Relaxed structures: MgCu2SiS2Se2

In MgCu2SiS2Se2, a fraction x of the Se atoms was replaced by Te. Every composition used one cell of 8 atoms with 2 of these sites, and the atoms and the lattice relaxed.

MgCu2SiS2Se2 (Fmm2), relaxed in HSE06 (VASP):
{"group": "Fmm2", "cell": {"a": 7.803, "b": 7.865, "c": 10.644}, "sites": [["Cu", "8b", 0.25, 0.25, 0.4986], ["Mg", "4a", 0, 0, 0.2248], ["S", "8d", 0.221, 0, 0.6116], ["Se", "8c", 0, 0.2303, 0.8611], ["Si", "4a", 0, 0, 0.732]]}

MgCu2SiS2Se2 (Fmm2), relaxed in PBEsol (Quantum ESPRESSO):
{"group": "Fmm2", "cell": {"a": 7.788, "b": 7.802, "c": 10.417}, "sites": [["Cu", "8b", 0.25, 0.25, 0.0003], ["Mg", "4a", 0, 0, 0.7797], ["S", "8c", 0, 0.2212, 0.3924], ["Se", "8d", 0.2333, 0, 0.1341], ["Si", "4a", 0, 0, 0.2672]]}

MgCu2SiS2Se2 (Fmm2), relaxed in PBEsol+D3(BJ) (GPAW):
{"group": "Fmm2", "cell": {"a": 7.734, "b": 7.755, "c": 10.305}, "sites": [["Cu", "8b", 0.25, 0.25, 0.0005], ["Mg", "4a", 0, 0, 0.781], ["S", "8c", 0, 0.2216, 0.392], ["Se", "8d", 0.2349, 0, 0.134], ["Si", "4a", 0, 0, 0.2664]]}

MgCu2SiS2Se2 (Fmm2), relaxed in optPBE-vdW (VASP):
{"group": "Fmm2", "cell": {"a": 7.879, "b": 7.93, "c": 10.75}, "sites": [["Cu", "8b", 0.25, 0.25, 0.4996], ["Mg", "4a", 0, 0, 0.2233], ["S", "8d", 0.2225, 0, 0.6104], ["Se", "8c", 0, 0.2328, 0.8622], ["Si", "4a", 0, 0, 0.7319]]}

MgCu2SiS2Se2 (Fmm2), relaxed in HSE12 (VASP):
{"group": "Fmm2", "cell": {"a": 7.798, "b": 7.864, "c": 10.65}, "sites": [["Cu", "8b", 0.25, 0.25, 0.4983], ["Mg", "4a", 0, 0, 0.2252], ["S", "8d", 0.2209, 0, 0.6123], ["Se", "8c", 0, 0.2299, 0.8605], ["Si", "4a", 0, 0, 0.732]]}

MgCu2SiS2TeSe (Cm), relaxed in PBEsol (Quantum ESPRESSO):
{"group": "Cm", "cell": {"a": 7.942, "b": 7.972, "c": 6.545, "beta": 125.94}, "sites": [["Cu", "4b", 0.2436, 0.2379, 0.9871], ["Mg", "2a", 0.2739, 0.5, 0.5859], ["S", "4b", 0.397, 0.2182, 0.7851], ["Se", "2a", 0.3739, 0, 0.269], ["Si", "2a", 0.2793, 0, 0.5387], ["Te", "2a", 0.3922, 0.5, 0.263]]}

MgCu2SiS2TeSe (Cm), relaxed in r2SCAN (VASP):
{"group": "Cm", "cell": {"a": 8.006, "b": 7.961, "c": 6.636, "beta": 125.94}, "sites": [["Cu", "4b", 0.2447, 0.239, 0.9896], ["Mg", "2a", 0.2715, 0.5, 0.5763], ["S", "4b", 0.3943, 0.219, 0.7815], ["Se", "2a", 0.3752, 0, 0.2763], ["Si", "2a", 0.2801, 0, 0.5409], ["Te", "2a", 0.3959, 0.5, 0.2654]]}

MgCu2SiS2TeSe (Cm), relaxed in PBEsol+D3(BJ) (GPAW):
{"group": "Cm", "cell": {"a": 7.875, "b": 7.929, "c": 6.44, "beta": 125.98}, "sites": [["Cu", "4b", 0.247, 0.2418, 0.9885], ["Mg", "2a", 0.2709, 0.5, 0.5943], ["S", "4b", 0.3987, 0.2184, 0.7827], ["Se", "2a", 0.3726, 0, 0.2635], ["Si", "2a", 0.2763, 0, 0.5344], ["Te", "2a", 0.3894, 0.5, 0.2665]]}

MgCu2SiS2TeSe (Cm), relaxed in optPBE-vdW (VASP):
{"group": "Cm", "cell": {"a": 8.112, "b": 8.028, "c": 6.756, "beta": 125.86}, "sites": [["Cu", "4b", 0.2443, 0.2385, 0.9895], ["Mg", "2a", 0.2719, 0.5, 0.5734], ["S", "4b", 0.3932, 0.2202, 0.7808], ["Se", "2a", 0.3777, 0, 0.2798], ["Si", "2a", 0.2799, 0, 0.5412], ["Te", "2a", 0.3959, 0.5, 0.2661]]}

MgCu2SiS2TeSe (Cm), relaxed in HSE12 (VASP):
{"group": "Cm", "cell": {"a": 8.054, "b": 7.937, "c": 6.689, "beta": 125.95}, "sites": [["Cu", "4b", 0.245, 0.2374, 0.9915], ["Mg", "2a", 0.2703, 0.5, 0.5693], ["S", "4b", 0.3915, 0.2184, 0.7773], ["Se", "2a", 0.377, 0, 0.2843], ["Si", "2a", 0.2799, 0, 0.5416], ["Te", "2a", 0.4002, 0.5, 0.2682]]}

MgCu2SiS2Te2 (Fmm2), relaxed in PBEsol (Quantum ESPRESSO):
{"group": "Fmm2", "cell": {"a": 8.078, "b": 8.146, "c": 10.801}, "sites": [["Cu", "8b", 0.25, 0.25, 0.4876], ["Mg", "4a", 0, 0, 0.8037], ["S", "8c", 0, 0.2158, 0.3927], ["Si", "4a", 0, 0, 0.2726], ["Te", "8d", 0.2446, 0, 0.1318]]}

MgCu2SiS2Te2 (Fmm2), relaxed in r2SCAN (VASP):
{"group": "Fmm2", "cell": {"a": 8.134, "b": 8.168, "c": 10.934}, "sites": [["Cu", "8b", 0.25, 0.25, 0.0101], ["Mg", "4a", 0, 0, 0.2024], ["S", "8d", 0.2167, 0, 0.6089], ["Si", "4a", 0, 0, 0.7263], ["Te", "8c", 0, 0.2414, 0.8665]]}

MgCu2SiS2Te2 (Fmm2), relaxed in PBEsol+D3(BJ) (GPAW):
{"group": "Fmm2", "cell": {"a": 8.001, "b": 8.097, "c": 10.598}, "sites": [["Cu", "8b", 0.25, 0.25, 0.4889], ["Mg", "4a", 0, 0, 0.8082], ["S", "8c", 0, 0.2158, 0.3915], ["Si", "4a", 0, 0, 0.2699], ["Te", "8d", 0.2476, 0, 0.1308]]}

MgCu2SiS2Te2 (Fmm2), relaxed in HSE12 (VASP):
{"group": "Fmm2", "cell": {"a": 8.096, "b": 8.232, "c": 11.0}, "sites": [["Cu", "8b", 0.25, 0.25, 0.0096], ["Mg", "4a", 0, 0, 0.2065], ["S", "8d", 0.2161, 0, 0.6104], ["Si", "4a", 0, 0, 0.7258], ["Te", "8c", 0, 0.2386, 0.8636]]}
